Cubic Gd6Zn23Ge from first principles

The starting structure is that of Er6Zn23Ge (Fm-3m), with Er replaced by Gd.

VASP relaxed the atoms and the lattice in PBE+U, with PBE PAW potentials (Zn, Ge_d, Gd), a 520 eV cutoff, Gaussian smearing of 0.1 eV, U = 6 eV on Gd f and 4×4×4 k-points along the computed cell's own vectors. The spins are collinear and spin–orbit coupling is left out, so no moment has an orbital part. An atom's moment is the part within a sphere round it, so the atoms' moments needn't add up to the cell's. In a test, a search of spin orders like the one below ended with antiparallel spins for three in four known antiferromagnets, and with parallel ones for seven in eight ferromagnets.

Computing times, on virtual CPUs of a shared server
Method | k-points | Work | Runs | Total CPU time
PBE+U (VASP) | 4×4×4 | 1 cell of 30 atoms, relaxed | 4 | 24 h
A total includes any relaxation, mostly from another method's geometry, and further runs for band edges, spin states, other properties or references, whose cells and meshes can differ.

The PBE+U formation energy is against the pure elements, each relaxed by the same method, and has no fitted corrections. In a test on known compounds, such values lay typically 0.05 eV per atom from measured enthalpies, and over 0.18 in one case of ten. It doesn't show whether the crystal is stable against other compounds.

Net spin moment of the 30-atom cell: PBE+U gives 43.72 μB
Formation energy: PBE+U gives −0.328 eV/atom
Volume: PBE+U gives 18.06 Å³ per atom

In PBE+U the state given has parallel spins, and no gap or one of under 0.1 eV. Its spins started with sizes of 7 μB on Gd. The crystal was first relaxed from a start with parallel spins, and two other patterns of signs were then tried at that geometry. The first state is the one given. The nearest other had antiparallel spins that don't cancel, with a net moment of 29.21 μB for this cell, and lay within 1 meV per atom of Gd of it, above or below. So small a difference leaves the true order open. The relaxation kept the symmetry of the atoms and their starting spins. Any distortions of under 0.02 Å were then averaged out.

The crystal is cubic, Fm-3m (No. 225), with a = 12.941 Å. These and the sites are of the conventional cell, and the computed one has 30 atoms.

Element | Site | Position | Spin moment in PBE+U (μB)
Zn | 32f | 0.1269, 0.1269, 0.1269 | 0.00
Zn | 24d | 0, 1/4, 1/4 | 0.00
Zn | 4a | 0, 0, 0 | −0.01
Zn | 32f | 0.1705, 0.1705, 0.3295 | 0.00
Ge | 4b | 0, 0, 1/2 | −0.05
Gd | 24e | 0, 0, 0.2812 | 6.93